Relaxed structures: TiMo

In TiMo, every Ti atom was replaced by Cu, Nb, Hf or Ta. Each began in the structure of TiMo, and the atoms and the lattice relaxed within its symmetry.

CuMo (Cmmm), held on the lattice of TiMo, relaxed in PBE (VASP):
{"group": "Cmmm", "cell": {"a": 3.176, "b": 4.673, "c": 4.302}, "sites": [["Cu", "2a", 0, 0, 0], ["Mo", "2c", 0, 0.5, 0.5]]}
